Crystal record: TmCr5Ga7 (Imm2)

The starting structure is that of TbFe5Al7 (Imm2), with Tb replaced by Tm, Fe replaced by Cr, and Al replaced by Ga.

Method
VASP relaxed the atoms and the lattice in PBE, with PBE PAW potentials (Cr_pv, Ga_d, Tm_3), a 520 eV cutoff, Gaussian smearing of 0.1 eV and 6×6×6 k-points along the computed cell's own vectors. The spins are collinear and spin–orbit coupling is left out, so no moment has an orbital part. An atom's moment is the part within a sphere round it, so the atoms' moments needn't add up to the cell's.

Computing times, on virtual CPUs of a shared server
Method | k-points | Work | Runs | Total CPU time
PBE (VASP) | 6×6×6 | 1 cell of 13 atoms, relaxed | 7 | 23 h
A total includes any relaxation, mostly from another method's geometry, and further runs for band edges, spin states, other properties or references, whose cells and meshes can differ.

The 4f electrons of Tm are frozen in the core, as in Tm³⁺, so no computed moment includes theirs. By Hund's rules the free ion has 7 μB, from spin and orbit together, and a crystal's field can lower that. The PBE formation energy is against the pure elements, each relaxed by the same method, and has no fitted corrections. In a test on known compounds, such values lay typically 0.05 eV per atom from measured enthalpies, and over 0.18 in one case of ten. It doesn't show whether the crystal is stable against other compounds.

Structure
The crystal is orthorhombic (Imm2). Its 13-atom cell in fractional coordinates:
a, b, c = 6.692, 6.692, 6.692 Å; α, β, γ = 135.39°, 98.79°, 97.78°
Cr 0.9989 0.9956 0.4902
Cr 0.9989 0.5087 0.0033
Cr 0.5054 0.9956 0.9967
Cr 0.5054 0.5087 0.5098
Cr 0.7558 0.2558 0.5
Ga 0.3224 0.3224 0
Ga 0.6795 0.6795 0
Ga 0.3432 0.0072 0.336
Ga 0.6712 0.0072 0.664
Ga 0.2321 0.7321 0.5
Ga 0.794 0.4957 0.2983
Ga 0.1974 0.4957 0.7017
Tm 0.9957 0.9957 0

Spin moments in μB, without the 4f electrons of Tm, in the same order of atoms:
PBE: 0.00 0.00 0.00 0.00 0.00 0.00 0.00 0.00 0.00 0.00 0.00 0.00 0.00

Results
Property | Method and value
Net spin moment of the 13-atom cell, without the 4f electrons of Tm | PBE gives 0.00 μB
Formation energy | PBE gives −0.146 eV/atom
Volume | PBE gives 14.98 Å³ per atom

In PBE the state given has no atom with a moment of 0.1 μB or more, and no gap or one of under 0.1 eV. Its spins started with sizes of 3 μB on Cr. The crystal was first relaxed from a start with parallel spins, and two other patterns of signs were then tried at that geometry. Both ended with much the same moments as the first. An order that wasn't tried may lie lower. The relaxation kept the symmetry of the atoms and their starting spins. Any distortions of under 0.02 Å were then averaged out.